Relaxed structures: Ca3Ag2Al9

One point defect at a time was put into Ca3Ag2Al9: Ca vacancy (12-fold site); Ca interstitial; N interstitial. The perfect cell has 28 atoms. Its lattice was held, and the atoms relaxed.

A neutral Ca vacancy (12-fold site) in Ca3Ag2Al9 (C2/m), 28-atom cell, relaxed in r2SCAN:
{"group": "C2/m", "cell": {"a": 13.555, "b": 9.864, "c": 8.862, "beta": 109.04}, "sites": [["Ag", "8j", 0.0002, 0.3246, 0.7476], ["Al", "2b", 0, 0.5, 0], ["Al", "2d", 0, 0.5, 0.5], ["Al", "8j", 0.1396, 0.2821, 0.0696], ["Al", "8j", 0.1433, 0.2811, 0.5715], ["Al", "8j", 0.1486, 0.1343, 0.3208], ["Al", "8j", 0.1494, 0.134, 0.8277], ["Ca", "2c", 0, 0, 0.5], ["Ca", "4i", 0.2081, 0.5, 0.3533], ["Ca", "4i", 0.2083, 0.5, 0.855]]}

A neutral Ca vacancy (12-fold site) in Ca3Ag2Al9 (C2/m), 28-atom cell, relaxed in PBEsol:
{"group": "C2/m", "cell": {"a": 13.426, "b": 9.816, "c": 8.821, "beta": 109.14}, "sites": [["Ag", "8j", 0.0002, 0.3294, 0.7476], ["Al", "2b", 0, 0.5, 0], ["Al", "2d", 0, 0.5, 0.5], ["Al", "8j", 0.1417, 0.2845, 0.0706], ["Al", "8j", 0.1443, 0.2818, 0.5722], ["Al", "8j", 0.1448, 0.1343, 0.3182], ["Al", "8j", 0.1453, 0.1338, 0.8267], ["Ca", "2c", 0, 0, 0.5], ["Ca", "4i", 0.2106, 0.5, 0.8557], ["Ca", "4i", 0.2109, 0.5, 0.3552]]}

A neutral Ca interstitial in Ca3Ag2Al9 (C2/m), 28-atom cell, relaxed in r2SCAN:
{"group": "C2", "cell": {"a": 13.555, "b": 9.864, "c": 8.862, "beta": 109.04}, "sites": [["Ag", "2a", 0, 0.7004, 0], ["Ag", "2b", 0, 0.677, 0.5], ["Ag", "4c", 0.0049, 0.3041, 0.8512], ["Al", "4c", 0.0055, 0.5442, 0.7565], ["Al", "4c", 0.138, 0.1462, 0.0718], ["Al", "4c", 0.1408, 0.8882, 0.0708], ["Al", "4c", 0.1448, 0.8584, 0.5751], ["Al", "4c", 0.1482, 0.7262, 0.3157], ["Al", "4c", 0.1583, 0.7271, 0.8432], ["Al", "4c", 0.1664, 0.1129, 0.5885], ["Al", "4c", 0.1709, 0.2631, 0.3546], ["Al", "4c", 0.1846, 0.2586, 0.8326], ["Ca", "2b", 0, 0.3238, 0.5], ["Ca", "4c", 0.0002, 0.9965, 0.739], ["Ca", "4c", 0.1861, 0.4808, 0.0937], ["Ca", "4c", 0.204, 0.5026, 0.6093]]}

A neutral Ca interstitial in Ca3Ag2Al9 (C2/m), 28-atom cell, relaxed in PBEsol:
{"group": "C2", "cell": {"a": 13.426, "b": 9.816, "c": 8.821, "beta": 109.14}, "sites": [["Ag", "2a", 0, 0.6968, 0], ["Ag", "2b", 0, 0.6724, 0.5], ["Ag", "4c", 0.005, 0.3012, 0.8521], ["Al", "4c", 0.0046, 0.5396, 0.7564], ["Al", "4c", 0.138, 0.8896, 0.0694], ["Al", "4c", 0.1389, 0.1477, 0.0729], ["Al", "4c", 0.1414, 0.8578, 0.5738], ["Al", "4c", 0.1474, 0.7257, 0.3148], ["Al", "4c", 0.156, 0.7264, 0.843], ["Al", "4c", 0.1649, 0.1124, 0.5878], ["Al", "4c", 0.171, 0.2675, 0.3572], ["Al", "4c", 0.1849, 0.2611, 0.831], ["Ca", "2b", 0, 0.3252, 0.5], ["Ca", "4c", 0.0001, 0.9981, 0.7391], ["Ca", "4c", 0.1877, 0.4802, 0.0941], ["Ca", "4c", 0.2059, 0.5045, 0.6109]]}

A neutral N interstitial in Ca3Ag2Al9 (C2/m), 28-atom cell, relaxed in r2SCAN:
29
Lattice="-2.2135 4.9321 6.406 -2.2135 -4.9321 6.406 8.8623 0 0.0029" pbc="T T T"
Ca 4.741 -0.006 0.088
Ca 8.592 -0.006 0.11
N 6.651 -0.006 1.518
Al 2.252 -1.317 1.873
Al 2.252 1.305 1.873
Ca -0.091 -0.006 3.645
Ca 4.579 -0.006 3.624
Al 2.228 -2.148 4.502
Al 2.228 2.136 4.502
Al 6.676 -2.202 4.736
Al 6.676 2.19 4.736
Al 2.195 -0.006 6.237
Ag 0.037 -1.752 6.341
Ag 4.419 -1.687 6.302
Ag 0.037 1.741 6.341
Ag 4.419 1.675 6.302
Al -2.161 -0.006 6.36
Al 2.151 -2.037 8.069
Al 2.151 2.025 8.069
Al -2.085 -2.066 8.162
Al -2.085 2.054 8.162
Al 4.451 -3.23 8.491
Al 4.451 3.218 8.491
Ca 0.009 -0.006 9.04
Ca 4.491 -0.006 8.987
Al 2.244 -1.369 10.689
Al 2.244 1.357 10.689
Al -2.18 -1.311 10.864
Al -2.18 1.299 10.864

A neutral N interstitial in Ca3Ag2Al9 (C2/m), 28-atom cell, relaxed in PBEsol:
29
Lattice="-2.2033 4.9078 6.3412 -2.2033 -4.9078 6.3412 8.821 0 0.0028" pbc="T T T"
Ca 4.732 -0.006 0.083
Ca 8.543 -0.006 0.105
N 6.622 -0.006 1.496
Al 2.246 -1.304 1.797
Al 2.246 1.293 1.797
Ca -0.098 -0.006 3.58
Ca 4.562 -0.006 3.564
Al 2.216 -2.13 4.429
Al 2.216 2.118 4.429
Al 6.645 -2.186 4.701
Al 6.645 2.175 4.701
Al 2.195 -0.006 6.147
Ag 4.391 -1.665 6.234
Ag 4.391 1.653 6.234
Ag 0.033 -1.688 6.276
Al -2.17 -0.006 6.312
Ag 0.033 1.676 6.276
Al 2.137 -2.016 7.978
Al 2.137 2.005 7.978
Al -2.066 -2.052 8.112
Al -2.066 2.041 8.112
Al 4.428 -3.197 8.401
Al 4.428 3.185 8.401
Ca 4.479 -0.006 8.919
Ca 0.006 -0.006 8.977
Al 2.235 -1.362 10.592
Al 2.235 1.35 10.592
Al -2.168 -1.3 10.814
Al -2.168 1.289 10.814
